Relaxed structures: Zr2Co12Si7

In Zr2Co12Si7, one Si atom in 14 (site 1 of 3) was replaced by Ga, In or Sb. All runs used one cell of 42 atoms, in which the atoms and the lattice relaxed.

Zr2Co12Si7 (P-6), relaxed in PBEsol:
{"group": "P-6", "cell": {"a": 8.946, "c": 3.545}, "sites": [["Co", "3j", 0.1051, 0.3924, 0], ["Co", "3j", 0.3875, 0.2056, 0], ["Co", "3k", 0.0465, 0.7674, 0.5], ["Co", "3k", 0.5394, 0.0989, 0.5], ["Si", "1e", "2/3", "1/3", 0], ["Si", "3j", 0.0691, 0.6202, 0], ["Si", "3k", 0.2607, 0.0395, 0.5], ["Zr", "1a", 0, 0, 0], ["Zr", "1d", "1/3", "2/3", 0.5]]}

Zr2Co12Si7 (P-6), relaxed in r2SCAN+rVV10 (doubtful: the cells may be in different spin or electronic states, so their differences needn't come from the stated change):
{"group": "P-6", "cell": {"a": 8.948, "c": 3.548}, "sites": [["Co", "3j", 0.1036, 0.392, 0], ["Co", "3j", 0.388, 0.206, 0], ["Co", "3k", 0.0471, 0.7674, 0.5], ["Co", "3k", 0.5377, 0.0965, 0.5], ["Si", "1e", "2/3", "1/3", 0], ["Si", "3j", 0.0699, 0.6216, 0], ["Si", "3k", 0.2605, 0.0399, 0.5], ["Zr", "1a", 0, 0, 0], ["Zr", "1d", "1/3", "2/3", 0.5]]}

Ga substituting for Si (site 1 of 3) in Zr2Co12Si7 (P-6), 1 in 14, spin-polarized, relaxed in r2SCAN (doubtful: the cells may be in different spin or electronic states, so their differences needn't come from the stated change):
{"group": "P-6", "cell": {"a": 8.967, "c": 7.214}, "sites": [["Co", "3j", 0.1026, 0.3899, 0], ["Co", "3j", 0.3763, 0.2017, 0], ["Co", "3k", 0.1023, 0.3908, 0.5], ["Co", "3k", 0.3865, 0.207, 0.5], ["Co", "6l", 0.0488, 0.7671, 0.251], ["Co", "6l", 0.5474, 0.1113, 0.2542], ["Ga", "1e", "2/3", "1/3", 0], ["Si", "1f", "2/3", "1/3", 0.5], ["Si", "3j", 0.0707, 0.6211, 0], ["Si", "3k", 0.0724, 0.6229, 0.5], ["Si", "6l", 0.2615, 0.0403, 0.2514], ["Zr", "1a", 0, 0, 0], ["Zr", "1b", 0, 0, 0.5], ["Zr", "2h", "1/3", "2/3", 0.2494]]}

Ga substituting for Si (site 1 of 3) in Zr2Co12Si7 (P-6), 1 in 14, spin-polarized, relaxed in PBEsol (doubtful):
{"group": "P-6", "cell": {"a": 8.967, "c": 7.1}, "sites": [["Co", "3j", 0.1059, 0.3922, 0], ["Co", "3j", 0.3777, 0.201, 0], ["Co", "3k", 0.1044, 0.3924, 0.5], ["Co", "3k", 0.3881, 0.2068, 0.5], ["Co", "6l", 0.0479, 0.7681, 0.2506], ["Co", "6l", 0.5366, 0.0936, 0.2538], ["Ga", "1e", "2/3", "1/3", 0], ["Si", "1f", "2/3", "1/3", 0.5], ["Si", "3j", 0.0679, 0.6187, 0], ["Si", "3k", 0.0713, 0.6221, 0.5], ["Si", "6l", 0.2603, 0.0398, 0.2511], ["Zr", "1a", 0, 0, 0], ["Zr", "1b", 0, 0, 0.5], ["Zr", "2h", "1/3", "2/3", 0.2489]]}

Ga substituting for Si (site 1 of 3) in Zr2Co12Si7 (P-6), 1 in 14, spin-polarized, relaxed in r2SCAN+rVV10 (doubtful: the cells may be in different spin or electronic states, so their differences needn't come from the stated change):
{"group": "P-6", "cell": {"a": 8.946, "c": 7.193}, "sites": [["Co", "3j", 0.1027, 0.3899, 0], ["Co", "3j", 0.3766, 0.2018, 0], ["Co", "3k", 0.1024, 0.3908, 0.5], ["Co", "3k", 0.3865, 0.2069, 0.5], ["Co", "6l", 0.0487, 0.7669, 0.251], ["Co", "6l", 0.5471, 0.111, 0.254], ["Ga", "1e", "2/3", "1/3", 0], ["Si", "1f", "2/3", "1/3", 0.5], ["Si", "3j", 0.0705, 0.6207, 0], ["Si", "3k", 0.0723, 0.6226, 0.5], ["Si", "6l", 0.2612, 0.0402, 0.2514], ["Zr", "1a", 0, 0, 0], ["Zr", "1b", 0, 0, 0.5], ["Zr", "2h", "1/3", "2/3", 0.2493]]}

In substituting for Si (site 1 of 3) in Zr2Co12Si7 (P-6), 1 in 14, spin-polarized, relaxed in r2SCAN (doubtful: the cells may be in different spin or electronic states, so their differences needn't come from the stated change):
{"group": "P-6", "cell": {"a": 9.02, "c": 7.231}, "sites": [["Co", "3j", 0.1019, 0.3893, 0], ["Co", "3j", 0.3618, 0.1962, 0], ["Co", "3k", 0.1017, 0.3921, 0.5], ["Co", "3k", 0.3868, 0.2078, 0.5], ["Co", "6l", 0.0508, 0.7688, 0.2529], ["Co", "6l", 0.54, 0.0992, 0.2611], ["In", "1e", "2/3", "1/3", 0], ["Si", "1f", "2/3", "1/3", 0.5], ["Si", "3j", 0.0726, 0.6223, 0], ["Si", "3k", 0.0755, 0.6265, 0.5], ["Si", "6l", 0.2596, 0.0402, 0.2536], ["Zr", "1a", 0, 0, 0], ["Zr", "1b", 0, 0, 0.5], ["Zr", "2h", "1/3", "2/3", 0.2485]]}

In substituting for Si (site 1 of 3) in Zr2Co12Si7 (P-6), 1 in 14, spin-polarized, relaxed in PBEsol (doubtful):
{"group": "P-6", "cell": {"a": 9.018, "c": 7.118}, "sites": [["Co", "3j", 0.1069, 0.392, 0], ["Co", "3j", 0.3633, 0.195, 0], ["Co", "3k", 0.1041, 0.393, 0.5], ["Co", "3k", 0.3891, 0.208, 0.5], ["Co", "6l", 0.0494, 0.7695, 0.2517], ["Co", "6l", 0.5314, 0.0844, 0.2584], ["In", "1e", "2/3", "1/3", 0], ["Si", "1f", "2/3", "1/3", 0.5], ["Si", "3j", 0.0683, 0.6181, 0], ["Si", "3k", 0.074, 0.6251, 0.5], ["Si", "6l", 0.2592, 0.0393, 0.2533], ["Zr", "1a", 0, 0, 0], ["Zr", "1b", 0, 0, 0.5], ["Zr", "2h", "1/3", "2/3", 0.2483]]}

In substituting for Si (site 1 of 3) in Zr2Co12Si7 (P-6), 1 in 14, spin-polarized, relaxed in r2SCAN+rVV10 (doubtful: the cells may be in different spin or electronic states, so their differences needn't come from the stated change):
{"group": "P-6", "cell": {"a": 8.999, "c": 7.213}, "sites": [["Co", "3j", 0.1021, 0.3893, 0], ["Co", "3j", 0.3621, 0.1963, 0], ["Co", "3k", 0.1016, 0.3919, 0.5], ["Co", "3k", 0.3869, 0.2079, 0.5], ["Co", "6l", 0.0507, 0.7686, 0.2528], ["Co", "6l", 0.5401, 0.0994, 0.2608], ["In", "1e", "2/3", "1/3", 0], ["Si", "1f", "2/3", "1/3", 0.5], ["Si", "3j", 0.0724, 0.6219, 0], ["Si", "3k", 0.0756, 0.6263, 0.5], ["Si", "6l", 0.2594, 0.0401, 0.2535], ["Zr", "1a", 0, 0, 0], ["Zr", "1b", 0, 0, 0.5], ["Zr", "2h", "1/3", "2/3", 0.2485]]}

Sb substituting for Si (site 1 of 3) in Zr2Co12Si7 (P-6), 1 in 14, spin-polarized, relaxed in r2SCAN (doubtful: the cells may be in different spin or electronic states, so their differences needn't come from the stated change):
{"group": "P-6", "cell": {"a": 9.034, "c": 7.211}, "sites": [["Co", "3j", 0.1015, 0.3906, 0], ["Co", "3j", 0.3689, 0.2003, 0], ["Co", "3k", 0.1007, 0.3912, 0.5], ["Co", "3k", 0.3875, 0.2083, 0.5], ["Co", "6l", 0.0503, 0.7685, 0.2512], ["Co", "6l", 0.5408, 0.1023, 0.2582], ["Sb", "1e", "2/3", "1/3", 0], ["Si", "1f", "2/3", "1/3", 0.5], ["Si", "3j", 0.0756, 0.625, 0], ["Si", "3k", 0.0754, 0.6268, 0.5], ["Si", "6l", 0.2587, 0.0399, 0.2527], ["Zr", "1a", 0, 0, 0], ["Zr", "1b", 0, 0, 0.5], ["Zr", "2h", "1/3", "2/3", 0.25]]}

Sb substituting for Si (site 1 of 3) in Zr2Co12Si7 (P-6), 1 in 14, spin-polarized, relaxed in PBEsol (doubtful):
{"group": "P-6", "cell": {"a": 9.019, "c": 7.113}, "sites": [["Co", "3j", 0.1056, 0.3932, 0], ["Co", "3j", 0.3692, 0.1986, 0], ["Co", "3k", 0.1047, 0.3933, 0.5], ["Co", "3k", 0.3891, 0.2068, 0.5], ["Co", "6l", 0.0485, 0.7697, 0.2516], ["Co", "6l", 0.5321, 0.0858, 0.2553], ["Sb", "1e", "2/3", "1/3", 0], ["Si", "1f", "2/3", "1/3", 0.5], ["Si", "3j", 0.0726, 0.6225, 0], ["Si", "3k", 0.0721, 0.6239, 0.5], ["Si", "6l", 0.2589, 0.0387, 0.2525], ["Zr", "1a", 0, 0, 0], ["Zr", "1b", 0, 0, 0.5], ["Zr", "2h", "1/3", "2/3", 0.2499]]}

Sb substituting for Si (site 1 of 3) in Zr2Co12Si7 (P-6), 1 in 14, spin-polarized, relaxed in r2SCAN+rVV10 (doubtful: the cells may be in different spin or electronic states, so their differences needn't come from the stated change):
{"group": "P-6", "cell": {"a": 9.012, "c": 7.195}, "sites": [["Co", "3j", 0.1016, 0.3905, 0], ["Co", "3j", 0.3689, 0.2004, 0], ["Co", "3k", 0.1008, 0.3912, 0.5], ["Co", "3k", 0.3874, 0.2082, 0.5], ["Co", "6l", 0.0501, 0.7684, 0.2513], ["Co", "6l", 0.541, 0.1027, 0.2582], ["Sb", "1e", "2/3", "1/3", 0], ["Si", "1f", "2/3", "1/3", 0.5], ["Si", "3j", 0.0755, 0.6248, 0], ["Si", "3k", 0.0753, 0.6265, 0.5], ["Si", "6l", 0.2586, 0.0399, 0.2527], ["Zr", "1a", 0, 0, 0], ["Zr", "1b", 0, 0, 0.5], ["Zr", "2h", "1/3", "2/3", 0.25]]}
